Relaxed structures: In2Ga2As3Sb

One point defect at a time was put into In2Ga2As3Sb: Sb-on-As antisite (site 2 of 3); As vacancy (site 3 of 3). The perfect cell has 32 atoms. Its lattice was held, and the atoms relaxed.

In2Ga2As3Sb (P1), relaxed in PBE (VASP):
32
Lattice="-7.1059 -6.4334 0.001 -5.8128 2.1445 -7.378 8.3989 -2.1445 -7.38" pbc="T T T"
As -4.396 -6.434 -14.605
Ga -3.824 -4.289 -13.336
As -1.356 -4.289 -12.814
Ga -0.626 -2.144 -11.656
As -5.268 -4.289 -11.248
As 1.838 -2.145 -11.249
In -4.68 -6.433 -9.739
In 2.426 -4.288 -9.74
In -4.68 -2.144 -9.739
Sb -1.88 -6.434 -9.322
Sb -8.986 -4.289 -9.321
Sb -1.88 -2.145 -9.322
In -1.214 -4.288 -7.667
In -8.319 -2.144 -7.666
In 5.892 -2.144 -7.668
In -1.214 0.001 -7.667
As -5.689 -6.434 -7.226
As 1.417 -4.29 -7.227
As -5.689 -2.145 -7.226
Ga -5.117 -4.289 -5.957
Ga 1.989 -2.144 -5.958
Ga -5.117 0 -5.957
As -2.649 -4.289 -5.435
As 4.457 -2.145 -5.436
As -2.649 0 -5.435
Ga -1.919 -6.433 -4.277
Ga -9.025 -4.289 -4.276
Ga -1.919 -2.144 -4.277
As -6.561 -4.289 -3.869
As 0.545 -2.145 -3.87
In -5.973 -6.433 -2.36
Sb -3.173 -2.145 -1.943

A neutral Sb-on-As antisite (site 2 of 3) in In2Ga2As3Sb (P1), 32-atom cell, relaxed in PBE (VASP):
32
Lattice="-7.1059 -6.4334 0.001 -5.8128 2.1445 -7.378 8.3989 -2.1445 -7.38" pbc="T T T"
As -4.393 -6.444 -14.557
Ga -3.831 -4.271 -13.333
As -1.383 -4.273 -12.822
Ga -0.632 -2.143 -11.646
As -5.275 -4.288 -11.256
As 1.831 -2.134 -11.249
In -4.705 -6.428 -9.753
In -4.688 -2.147 -9.762
In 2.467 -4.185 -9.661
Sb -1.92 -6.435 -9.308
Sb -8.962 -4.311 -9.319
Sb -1.891 -2.132 -9.322
In -1.188 -4.279 -7.697
In -8.334 -2.16 -7.667
In 5.912 -2.136 -7.666
In -1.199 -0.004 -7.652
As -5.698 -2.147 -7.264
As -5.678 -6.449 -7.244
As 1.421 -4.261 -7.197
Ga -5.04 -4.288 -6.061
Ga -5.138 -0.029 -5.955
Ga 2.002 -2.131 -5.939
As -2.609 -4.286 -5.465
As -2.682 -0.019 -5.45
As 4.467 -2.146 -5.44
Ga -1.921 -6.433 -4.291
Ga -9.158 -4.293 -4.295
Ga -1.919 -2.142 -4.282
Sb -6.555 -4.29 -3.857
As 0.545 -2.155 -3.872
In -5.946 -6.536 -2.272
Sb -3.137 -2.137 -1.932

A neutral As vacancy (site 3 of 3) in In2Ga2As3Sb (P1), 32-atom cell, relaxed in PBE (VASP):
31
Lattice="-7.1059 -6.4334 0.001 -5.8128 2.1445 -7.378 8.3989 -2.1445 -7.38" pbc="T T T"
As -4.381 -6.428 -14.626
Ga -3.786 -4.256 -13.353
As -1.31 -4.276 -12.886
Ga -0.627 -2.204 -11.578
As -5.201 -4.328 -11.268
As 1.856 -2.12 -11.214
In -4.543 -2.188 -9.778
In -4.565 -6.42 -9.709
In 2.39 -4.254 -9.682
Sb -8.861 -4.251 -9.583
Sb -1.806 -6.127 -9.083
Sb -1.788 -2.464 -9.114
In 5.907 -2.156 -7.824
In -8.325 -2.12 -7.794
In -1.277 0.004 -7.812
As -5.675 -2.105 -7.273
As 1.271 -4.289 -7.184
As 1.387 -0.046 -7.24
In -1.49 -4.287 -6.563
Ga -5.673 -4.285 -6.065
Ga 2.029 -2.213 -5.921
Ga -5.107 0.033 -5.931
As 4.511 -2.264 -5.517
As -2.626 0.112 -5.476
Ga -1.794 -6.457 -4.629
Ga -1.826 -2.149 -4.604
Ga -9.114 -4.2 -4.185
As -6.635 -4.287 -3.779
As 0.601 -2.154 -3.843
In -5.883 -6.454 -2.345
Sb -3.142 -2.158 -2.195
